Mg2CdHg4S7 (R3m)

This crystal was built from Mg2CdHg4Te7 (R3m; itself made from HgTe by substitution) by replacing Te by S.

Structure relaxed by r2SCAN in our DFT code. Also run on that structure: the hybrid HSE06 (VASP). Relaxed separately: PBEsol (our DFT code).

Computing times, on virtual CPUs of a shared AMD EPYC server
Method | k-points | One run
r2SCAN (our DFT code) | 7×7×7 | 2.1 min on 2 CPUs
PBEsol (our DFT code) | 7×7×7 | 2.6 min on 1 CPU
r2SCAN+SOC (our DFT code) | 7×7×7 | 2.3 min on 4 CPUs
mTASK (VASP) | 7×7×7 | not given
HSE12s (VASP) | 4×4×4 | not given
HSE06 (VASP) | 4×4×4 | not given
One run is the wall time to compute the 14-atom cell from scratch, at fixed geometry with those k-points, plus any analysis of its bands, orbitals and charges, which differs between methods.

Spin-orbit coupling is left out of the properties listed below, though the crystal holds Hg. The formation energy's elemental references include the S8 molecule.

Property | Method and value
Band gap (eV) | r2SCAN gives 0.53, HSE06 gives 1.12, PBEsol gives 0.16
Formation energy (eV/atom) | r2SCAN gives −0.716, PBEsol gives −0.607
Volume per atom (Å³) | r2SCAN gives 24.96, PBEsol gives 24.44
Bulk modulus (GPa) | PBEsol gives 59
Harmonic-mean electron mass (m_e) | r2SCAN gives 0.094
Harmonic-mean hole mass (m_e) | r2SCAN gives 0.27

In r2SCAN the gap is direct; the valence edge is mainly S p; the conduction edge is mainly Hg s and S s.

At 0 K, r2SCAN finds no imaginary vibration at the zone centre.

The crystal is trigonal (R3m). Its primitive cell in POSCAR format:
Mg2CdHg4S7
1.0
-4.1386 0 0
2.0693 -3.5841 0
2.0693 1.1947 23.5574
Mg Cd S Hg
2 1 7 4
Direct
0.0019 0.001 0.0029
0.2857 0.1429 0.4286
0.4275 0.7138 0.1413
0.9326 0.9663 0.8989
0.5016 0.2508 0.7523
0.0703 0.5352 0.6055
0.6383 0.8192 0.4575
0.2164 0.1082 0.3245
0.7851 0.3926 0.1777
0.3552 0.6776 0.0329
0.5739 0.2869 0.8608
0.1428 0.5714 0.7142
0.711 0.8555 0.5666
0.8576 0.4288 0.2863